Relaxed structures: SeS2

One point defect at a time was put into SeS2: S-on-Se antisite; Se interstitial; Li interstitial. The perfect cell has 24 atoms. Its lattice was held, and the atoms relaxed.

SeS2 (C2), relaxed in PBE+D3(BJ) (GPAW):
{"group": "C2", "cell": {"a": 7.472, "b": 3.991, "c": 4.677, "beta": 90.64}, "sites": [["S", "4c", 0.1003, 0.1179, 0.6561], ["Se", "2a", 0, 0.7641, 0]]}

A neutral S-on-Se antisite in SeS2 (C2), 24-atom cell, relaxed in PBE+D3(BJ) (GPAW):
24
Lattice="0 -7.4463 -4.6336 0 7.4972 -4.7195 7.983 0.0255 -4.6765" pbc="T T T"
S 7.508 -0.695 -12.432
S 7.484 0.789 -10.978
Se 0.934 0.051 -9.353
Se 4.933 0.051 -9.353
Se 6.942 3.769 -9.376
Se 6.942 -3.667 -9.33
S 1.539 3.015 -7.751
S 5.534 3.023 -7.757
S 5.522 -4.43 -7.727
S 3.53 -0.693 -7.707
S 7.484 -0.687 -7.728
S 3.53 -6.702 -6.28
S 1.538 -2.961 -6.26
S 5.522 -2.965 -6.26
S 7.508 0.797 -6.274
S 1.539 4.533 -6.321
S 5.534 4.525 -6.316
S 3.559 0.778 -6.212
Se 2.946 -3.743 -4.654
Se 0.907 0.025 -4.677
S 4.796 0.025 -4.677
Se 2.946 3.794 -4.699
S 3.559 -0.727 -3.141
S 1.538 3.012 -3.093

A neutral Se interstitial in SeS2 (C2), 24-atom cell, relaxed in PBE+D3(BJ) (GPAW):
25
Lattice="0 -7.4463 -4.6336 0 7.4972 -4.7195 7.983 0.0255 -4.6765" pbc="T T T"
S 7.068 -0.584 -12.143
S 3.775 0.891 -10.96
S 7.699 0.958 -10.953
Se 6.757 -3.666 -9.52
Se 5.236 0.048 -9.448
Se 6.734 3.734 -9.346
Se 0.735 -0.854 -8.944
S 1.529 3.123 -7.964
S 3.841 -0.892 -7.928
S 7.662 -0.811 -7.936
S 5.076 3.158 -7.874
S 5.532 -4.432 -7.794
Se 7.028 0.969 -6.761
S 1.391 -2.959 -6.503
S 3.518 0.566 -6.507
S 1.509 4.405 -6.36
S 5.206 4.573 -6.383
S 5.598 -2.887 -6.345
S 0.738 -6.452 -5.263
Se 2.877 -3.454 -4.863
Se 1.125 -0.013 -4.776
Se 4.932 0.053 -4.772
Se 2.949 3.553 -4.781
S 1.516 2.869 -3.185
S 3.527 -0.614 -3.048

A neutral Li interstitial in SeS2 (C2), 24-atom cell, spin-polarized, relaxed in PBE+D3(BJ) (GPAW):
25
Lattice="0 -7.4463 -4.6336 0 7.4972 -4.7195 7.983 0.0255 -4.6765" pbc="T T T"
S 7.552 -0.874 -12.467
S 7.312 0.676 -11.106
S 3.569 0.765 -10.953
Se 0.984 -0.055 -9.362
Se 6.82 3.727 -9.41
Se 6.823 -3.707 -9.3
Se 5.042 0.017 -9.324
S 5.337 -4.437 -7.707
S 3.582 -0.601 -7.665
S 1.457 2.849 -7.738
S 5.493 2.991 -7.745
S 7.272 -0.786 -7.642
S 1.513 -3.035 -6.258
S 7.564 0.711 -6.279
S 1.406 4.386 -6.323
S 5.484 4.522 -6.303
S 5.338 -2.982 -6.241
S 3.8 0.881 -6.243
Se 1.02 0.488 -5.047
Se 5.183 0.044 -4.689
Se 2.899 3.803 -4.701
Se 2.89 -3.831 -4.63
Li 1.465 -1.628 -3.665
S 3.684 -0.718 -3.075
S 1.469 2.959 -3.122
